Relaxed structures: BaAg2SnS4

A uniaxial stress strained BaAg2SnS4 along [010]. Positive strain is tensile. The atoms and the rest of the lattice relaxed, so that the only stress is the imposed one.

BaAg2SnS4 (I222), relaxed in HSE06:
{"group": "I222", "cell": {"a": 6.857, "b": 7.269, "c": 8.229}, "sites": [["Ag", "4i", 0, 0, 0.3064], ["Ba", "2b", 0, 0.5, 0.5], ["S", "8k", 0.2024, 0.3108, 0.1689], ["Sn", "2d", 0, 0.5, 0]]}

BaAg2SnS4 (I222), -1.2% uniaxial strain along [010], relaxed in HSE06:
{"group": "I222", "cell": {"a": 6.878, "b": 7.181, "c": 8.264}, "sites": [["Ag", "4i", 0, 0, 0.3034], ["Ba", "2b", 0, 0.5, 0.5], ["S", "8k", 0.2019, 0.3088, 0.168], ["Sn", "2d", 0, 0.5, 0]]}

BaAg2SnS4 (I222), -1.2% uniaxial strain along [010], relaxed in PBEsol:
{"group": "I222", "cell": {"a": 6.793, "b": 7.011, "c": 8.109}, "sites": [["Ag", "4i", 0, 0, 0.3138], ["Ba", "2b", 0, 0.5, 0.5], ["S", "8k", 0.2045, 0.3029, 0.1728], ["Sn", "2d", 0, 0.5, 0]]}

BaAg2SnS4 (I222), -1.2% uniaxial strain along [010], relaxed in r2SCAN:
{"group": "I222", "cell": {"a": 6.883, "b": 7.146, "c": 8.223}, "sites": [["Ag", "4i", 0, 0, 0.3133], ["Ba", "2b", 0, 0.5, 0.5], ["S", "8k", 0.2025, 0.3069, 0.1692], ["Sn", "2d", 0, 0.5, 0]]}

BaAg2SnS4 (I222), -2.4% uniaxial strain along [010], relaxed in HSE06:
{"group": "I222", "cell": {"a": 6.901, "b": 7.094, "c": 8.302}, "sites": [["Ag", "4i", 0, 0, 0.2999], ["Ba", "2b", 0, 0.5, 0.5], ["S", "8k", 0.2013, 0.3067, 0.167], ["Sn", "2d", 0, 0.5, 0]]}

BaAg2SnS4 (I222), -2.4% uniaxial strain along [010], relaxed in PBEsol:
{"group": "I222", "cell": {"a": 6.823, "b": 6.925, "c": 8.141}, "sites": [["Ag", "4i", 0, 0, 0.3134], ["Ba", "2b", 0, 0.5, 0.5], ["S", "8k", 0.204, 0.3014, 0.1722], ["Sn", "2d", 0, 0.5, 0]]}

BaAg2SnS4 (I222), -2.4% uniaxial strain along [010], relaxed in r2SCAN:
{"group": "I222", "cell": {"a": 6.91, "b": 7.059, "c": 8.254}, "sites": [["Ag", "4i", 0, 0, 0.3126], ["Ba", "2b", 0, 0.5, 0.5], ["S", "8k", 0.202, 0.3052, 0.1686], ["Sn", "2d", 0, 0.5, 0]]}

BaAg2SnS4 (I222), -3.6% uniaxial strain along [010], relaxed in HSE06:
{"group": "I222", "cell": {"a": 6.927, "b": 7.007, "c": 8.348}, "sites": [["Ag", "4i", 0, 0, 0.2951], ["Ba", "2b", 0, 0.5, 0.5], ["S", "8k", 0.2008, 0.3047, 0.1659], ["Sn", "2d", 0, 0.5, 0]]}

BaAg2SnS4 (I222), -3.6% uniaxial strain along [010], relaxed in PBEsol:
{"group": "I222", "cell": {"a": 6.84, "b": 6.853, "c": 8.176}, "sites": [["Ag", "4i", 0, 0, 0.3128], ["Ba", "2d", 0, 0.5, 0], ["S", "8k", 0.2001, 0.2965, 0.3284], ["Sn", "2b", 0, 0.5, 0.5]]}

BaAg2SnS4 (I222), -3.6% uniaxial strain along [010], relaxed in r2SCAN:
{"group": "I222", "cell": {"a": 6.938, "b": 6.973, "c": 8.289}, "sites": [["Ag", "4i", 0, 0, 0.3117], ["Ba", "2b", 0, 0.5, 0.5], ["S", "8k", 0.2015, 0.3035, 0.1679], ["Sn", "2d", 0, 0.5, 0]]}

BaAg2SnS4 (I222), -3.6% uniaxial strain along [010], other dimensions held, relaxed in HSE06:
{"group": "I222", "cell": {"a": 6.857, "b": 7.007, "c": 8.23}, "sites": [["Ag", "4i", 0, 0, 0.2949], ["Ba", "2b", 0, 0.5, 0.5], ["S", "8k", 0.201, 0.3032, 0.1671], ["Sn", "2d", 0, 0.5, 0]]}

BaAg2SnS4 (I222), -3.6% uniaxial strain along [010], other dimensions held, relaxed in PBEsol:
{"group": "I222", "cell": {"a": 6.765, "b": 6.84, "c": 8.081}, "sites": [["Ag", "4i", 0, 0, 0.3123], ["Ba", "2b", 0, 0.5, 0.5], ["S", "8k", 0.2032, 0.2976, 0.1725], ["Sn", "2d", 0, 0.5, 0]]}

BaAg2SnS4 (I222), -3.6% uniaxial strain along [010], other dimensions held, relaxed in r2SCAN:
{"group": "I222", "cell": {"a": 6.859, "b": 6.973, "c": 8.193}, "sites": [["Ag", "4i", 0, 0, 0.3104], ["Ba", "2b", 0, 0.5, 0.5], ["S", "8k", 0.2014, 0.3017, 0.1688], ["Sn", "2d", 0, 0.5, 0]]}
